Relaxed structures: SrF2

Biaxial strain was applied to SrF2 in the (110) plane. Positive strain is tensile. The atoms and the rest of the lattice relaxed, so that the only stress is the imposed one.

SrF2 (Fm-3m), relaxed in WC (Quantum ESPRESSO):
{"group": "Fm-3m", "cell": {"a": 5.762}, "sites": [["F", "8c", 0.25, 0.25, 0.25], ["Sr", "4a", 0, 0, 0]]}

SrF2 (Fm-3m), relaxed in vdW-DF-cx (SIESTA):
{"group": "Fm-3m", "cell": {"a": 5.775}, "sites": [["F", "8c", 0.25, 0.25, 0.25], ["Sr", "4a", 0, 0, 0]]}

SrF2 (Fm-3m), -1.5% biaxial strain in the (110) plane, relaxed in PBEsol (VASP):
{"group": "Immm", "cell": {"a": 4.017, "b": 4.132, "c": 5.681}, "sites": [["F", "4j", 0, 0.5, 0.2472], ["Sr", "2a", 0, 0, 0]]}

SrF2 (Fm-3m), -1.5% biaxial strain in the (110) plane, relaxed in WC (Quantum ESPRESSO):
{"group": "Immm", "cell": {"a": 4.013, "b": 4.128, "c": 5.676}, "sites": [["F", "4j", 0, 0.5, 0.2473], ["Sr", "2a", 0, 0, 0]]}

SrF2 (Fm-3m), -1.5% biaxial strain in the (110) plane, relaxed in vdW-DF-cx (SIESTA):
{"group": "Immm", "cell": {"a": 4.022, "b": 4.137, "c": 5.688}, "sites": [["F", "4j", 0, 0.5, 0.2471], ["Sr", "2a", 0, 0, 0]]}

SrF2 (Fm-3m), -0.75% biaxial strain in the (110) plane, relaxed in PBEsol (VASP):
{"group": "Immm", "cell": {"a": 4.048, "b": 4.105, "c": 5.724}, "sites": [["F", "4j", 0, 0.5, 0.2486], ["Sr", "2a", 0, 0, 0]]}

SrF2 (Fm-3m), -0.75% biaxial strain in the (110) plane, relaxed in WC (Quantum ESPRESSO):
{"group": "Immm", "cell": {"a": 4.044, "b": 4.101, "c": 5.719}, "sites": [["F", "4j", 0, 0.5, 0.2487], ["Sr", "2a", 0, 0, 0]]}

SrF2 (Fm-3m), -0.75% biaxial strain in the (110) plane, relaxed in vdW-DF-cx (SIESTA):
{"group": "Immm", "cell": {"a": 4.053, "b": 4.11, "c": 5.731}, "sites": [["F", "4j", 0, 0.5, 0.2485], ["Sr", "2a", 0, 0, 0]]}

SrF2 (Fm-3m), +0.75% biaxial strain in the (110) plane, relaxed in PBEsol (VASP):
{"group": "Immm", "cell": {"a": 4.052, "b": 4.109, "c": 5.811}, "sites": [["F", "4j", 0, 0.5, 0.2487], ["Sr", "2a", 0, 0, 0]]}

SrF2 (Fm-3m), +0.75% biaxial strain in the (110) plane, relaxed in WC (Quantum ESPRESSO):
{"group": "Immm", "cell": {"a": 4.049, "b": 4.105, "c": 5.805}, "sites": [["F", "4j", 0, 0.5, 0.2488], ["Sr", "2a", 0, 0, 0]]}

SrF2 (Fm-3m), +0.75% biaxial strain in the (110) plane, relaxed in vdW-DF-cx (SIESTA):
{"group": "Immm", "cell": {"a": 4.056, "b": 4.114, "c": 5.818}, "sites": [["F", "4j", 0, 0.5, 0.2487], ["Sr", "2a", 0, 0, 0]]}

SrF2 (Fm-3m), +1.5% biaxial strain in the (110) plane, relaxed in PBEsol (VASP):
{"group": "Immm", "cell": {"a": 4.027, "b": 4.139, "c": 5.854}, "sites": [["F", "4j", 0, 0.5, 0.2476], ["Sr", "2a", 0, 0, 0]]}

SrF2 (Fm-3m), +1.5% biaxial strain in the (110) plane, relaxed in WC (Quantum ESPRESSO):
{"group": "Immm", "cell": {"a": 4.024, "b": 4.136, "c": 5.849}, "sites": [["F", "4j", 0, 0.5, 0.2477], ["Sr", "2a", 0, 0, 0]]}

SrF2 (Fm-3m), +1.5% biaxial strain in the (110) plane, relaxed in vdW-DF-cx (SIESTA):
{"group": "Immm", "cell": {"a": 4.03, "b": 4.145, "c": 5.861}, "sites": [["F", "4j", 0, 0.5, 0.2474], ["Sr", "2a", 0, 0, 0]]}

SrF2 (Fm-3m), +1.5% biaxial strain in the (110) plane, other dimensions held, relaxed in PBEsol (VASP):
{"group": "Immm", "cell": {"a": 4.078, "b": 4.139, "c": 5.854}, "sites": [["F", "4j", 0, 0.5, 0.2488], ["Sr", "2a", 0, 0, 0]]}

SrF2 (Fm-3m), +1.5% biaxial strain in the (110) plane, other dimensions held, relaxed in WC (Quantum ESPRESSO):
{"group": "Immm", "cell": {"a": 4.074, "b": 4.136, "c": 5.849}, "sites": [["F", "4j", 0, 0.5, 0.2489], ["Sr", "2a", 0, 0, 0]]}

SrF2 (Fm-3m), +1.5% biaxial strain in the (110) plane, other dimensions held, relaxed in vdW-DF-cx (SIESTA):
{"group": "Immm", "cell": {"a": 4.083, "b": 4.145, "c": 5.861}, "sites": [["F", "4j", 0, 0.5, 0.2486], ["Sr", "2a", 0, 0, 0]]}
